Y3MnB7 (Cmcm)

The starting structure is Materials Project mp-1192224.

Method
VASP relaxed the atoms and the lattice in PBE, with PBE PAW potentials (B, Mn_pv, Y_sv), a 520 eV cutoff, Gaussian smearing of 0.1 eV and 8×8×3 k-points along the computed cell's own vectors. The spins are collinear and spin–orbit coupling is left out, so no moment has an orbital part. An atom's moment is the part within a sphere round it, so the atoms' moments needn't add up to the cell's. In a test, a search of spin orders like the one below ended with antiparallel spins for three in four known antiferromagnets, and with parallel ones for seven in eight ferromagnets.

Computing times, on virtual CPUs of a shared server
Method | k-points | Work | Runs | Total CPU time
PBE (VASP) | 8×8×3 | 1 cell of 22 atoms, relaxed | 3 | 2.8 h
A total includes any relaxation, mostly from another method's geometry, and further runs for band edges, spin states, other properties or references, whose cells and meshes can differ.

The PBE formation energy is against the pure elements, each relaxed by the same method, and has no fitted corrections. In a test on known compounds, such values lay typically 0.05 eV per atom from measured enthalpies, and over 0.18 in one case of ten. It doesn't show whether the crystal is stable against other compounds.

Results
Net spin moment of the 22-atom cell: PBE gives 0.31 μB
Formation energy: PBE gives −0.615 eV/atom
Volume: PBE gives 11.43 Å³ per atom

In PBE the state given has parallel spins, and no gap or one of under 0.1 eV. Its spins started with sizes of 4 μB on Mn. The crystal was first relaxed from a start with parallel spins, and one other pattern of signs was then tried at that geometry. The first state is the one given. The other had antiparallel spins that cancel, and lay 2 meV per atom of Mn above it. So small a difference leaves the true order open. The relaxation kept the symmetry of the atoms and their starting spins. Any distortions of under 0.02 Å were then averaged out.

Structure
The crystal is orthorhombic (Cmcm). Its 22-atom cell in JSON:
{"lattice_angstrom": [[-3.4332, 0.0, 0.0], [-1.7166, 7.8724, 0.0], [0.0, 0.0, -9.3019]], "species": ["B", "B", "B", "B", "B", "B", "B", "B", "B", "B", "B", "B", "B", "B", "Mn", "Mn", "Y", "Y", "Y", "Y", "Y", "Y"], "fractional": [[0.7274, 0.5452, 0.5326], [0.2726, 0.4548, 0.4674], [0.7274, 0.5452, 0.9674], [0.2726, 0.4548, 0.0326], [0.6299, 0.7403, 0.8472], [0.3701, 0.2597, 0.1528], [0.6299, 0.7403, 0.6528], [0.3701, 0.2597, 0.3472], [0.5216, 0.9568, 0.9019], [0.4784, 0.0432, 0.0981], [0.5216, 0.9568, 0.5981], [0.4784, 0.0432, 0.4019], [0.4603, 0.0794, 0.75], [0.5397, 0.9206, 0.25], [0.0536, 0.8929, 0.75], [0.9464, 0.1071, 0.25], [0.8958, 0.2084, 0.5602], [0.1042, 0.7916, 0.4398], [0.8958, 0.2084, 0.9398], [0.1042, 0.7916, 0.0602], [0.2403, 0.5193, 0.75], [0.7597, 0.4807, 0.25]]}

Spin moments in μB, in the same order of atoms:
PBE: 0.00 0.00 0.00 0.00 0.00 0.00 0.00 0.00 0.00 0.00 0.00 0.00 0.00 0.00 0.29 0.29 −0.03 −0.03 −0.03 −0.03 −0.03 −0.03